Relaxed structures: Ta3NbS7Se

One point defect at a time was put into Ta3NbS7Se: S vacancy (site 5 of 7); S vacancy (site 6 of 7); S vacancy (site 7 of 7). The perfect cell has 36 atoms. Its lattice was held, and the atoms relaxed.

A neutral S vacancy (site 5 of 7) in Ta3NbS7Se (P3m1), 36-atom cell, relaxed in PBE+D3(BJ):
{"group": "P31m", "cell": {"a": 5.749, "c": 23.535}, "sites": [["Nb", "3c", 0, 0.3338, 0.3722], ["S", "1a", 0, 0, 0.0825], ["S", "1a", 0, 0, 0.6953], ["S", "2b", "1/3", "2/3", 0.0527], ["S", "2b", "1/3", "2/3", 0.1911], ["S", "2b", "1/3", "2/3", 0.6953], ["S", "3c", 0, 0.6667, 0.8094], ["S", "3c", 0, 0.6668, 0.4382], ["S", "3c", 0, 0.668, 0.9418], ["S", "3c", 0, 0.6681, 0.3056], ["Se", "1a", 0, 0, 0.5563], ["Se", "2b", "1/3", "2/3", 0.5562], ["Ta", "3c", 0, 0.3333, 0.8754], ["Ta", "3c", 0, 0.3334, 0.6302], ["Ta", "3c", 0, 0.3764, 0.1218]]}

A neutral S vacancy (site 6 of 7) in Ta3NbS7Se (P3m1), 36-atom cell, relaxed in PBE+D3(BJ):
{"group": "P31m", "cell": {"a": 5.749, "c": 23.535}, "sites": [["Nb", "3c", 0, 0.3334, 0.3725], ["S", "1a", 0, 0, 0.1671], ["S", "1a", 0, 0, 0.6957], ["S", "2b", "1/3", "2/3", 0.0581], ["S", "2b", "1/3", "2/3", 0.1965], ["S", "2b", "1/3", "2/3", 0.6957], ["S", "3c", 0, 0.6667, 0.4385], ["S", "3c", 0, 0.667, 0.8097], ["S", "3c", 0, 0.6681, 0.9422], ["S", "3c", 0, 0.6683, 0.306], ["Se", "1a", 0, 0, 0.5566], ["Se", "2b", "1/3", "2/3", 0.5566], ["Ta", "3c", 0, 0.3334, 0.6306], ["Ta", "3c", 0, 0.334, 0.8758], ["Ta", "3c", 0, 0.3761, 0.1276]]}

A neutral S vacancy (site 7 of 7) in Ta3NbS7Se (P3m1), 36-atom cell, relaxed in PBE+D3(BJ):
{"group": "P31m", "cell": {"a": 5.749, "c": 23.535}, "sites": [["Nb", "3c", 0, 0.6285, 0.3746], ["S", "1a", 0, 0, 0.417], ["S", "1a", 0, 0, 0.8099], ["S", "1a", 0, 0, 0.9424], ["S", "2b", "1/3", "2/3", 0.3059], ["S", "2b", "1/3", "2/3", 0.4433], ["S", "2b", "1/3", "2/3", 0.81], ["S", "2b", "1/3", "2/3", 0.9424], ["S", "3c", 0, 0.3321, 0.1906], ["S", "3c", 0, 0.3332, 0.058], ["S", "3c", 0, 0.3333, 0.6959], ["Se", "3c", 0, 0.3314, 0.5569], ["Ta", "3c", 0, 0.666, 0.631], ["Ta", "3c", 0, 0.6662, 0.1241], ["Ta", "3c", 0, 0.6666, 0.8763]]}
